Computed properties of RbNaTa2O6 (Fm-3m)

RbNaTa2O6 was modelled from KNaTa2O6 (Fm-3m; itself made from KTaO3 by substitution) by replacing K by Rb.

How was it computed?
We optimised the atoms and lattice with plane-wave HSE06 in VASP, keeping the symmetry. For comparison we relaxed it with r2SCAN (VASP) and the machine-learned potential MACE-MPA-0+D3(BJ).

Computing times, on virtual CPUs of a shared AMD EPYC server
Method | k-points | One run
HSE06 (VASP) | 4×4×4 | 15 min on 16 CPUs
r2SCAN (VASP) | 5×5×5 | 2.3 min on 1 CPU
MGGAC (VASP) | 5×5×5 | 3.5 min on 1 CPU
r2SCANh (VASP) | 3×3×3 | 3.9 min on 6 CPUs
MACE-MPA-0+D3(BJ) | n/a | 1 s on 1 CPU
One run is the wall time to compute the 10-atom cell from scratch, at fixed geometry with those k-points, plus any analysis of its bands, orbitals and charges, which differs between methods. Semilocal runs correct the energies, forces and stresses of HSE06 (VASP) for a coarse k-mesh, and a single run's time leaves them out.

Where are the atoms?
The crystal is cubic (Fm-3m). Its primitive cell in JSON:
{"lattice_angstrom": [[0.0, 3.9861, 3.9861], [3.9861, 0.0, 3.9861], [3.9861, 3.9861, 0.0]], "species": ["O", "O", "O", "O", "O", "O", "Na", "Rb", "Ta", "Ta"], "fractional": [[0.5, 0.0, 0.5], [0.5, 0.5, 0.0], [0.0, 0.5, 0.5], [0.0, 0.5, 0.0], [0.0, 0.0, 0.5], [0.5, 0.0, 0.0], [0.5, 0.5, 0.5], [0.0, 0.0, 0.0], [0.25, 0.25, 0.25], [0.75, 0.75, 0.75]]}

What does the calculation predict?
Property | Method and value
Band gap (eV) | HSE06 gives 3.54, r2SCAN gives 2.61
Formation energy (eV/atom) | HSE06 gives −2.697, r2SCAN gives −2.872, MACE-MPA-0+D3(BJ) gives −2.809
Volume per atom (Å³) | HSE06 gives 12.67, r2SCAN gives 12.76, MACE-MPA-0+D3(BJ) gives 12.88
Bulk modulus (GPa) | MACE-MPA-0+D3(BJ) gives 188

In HSE06 the gap is direct; the valence edge is mainly O p; the conduction edge is mainly Ta d.

What is known of its stability?
At 0 K, PBEsol in the program VASP finds it unstable, with imaginary vibration at the zone centre (down to 29i cm⁻¹).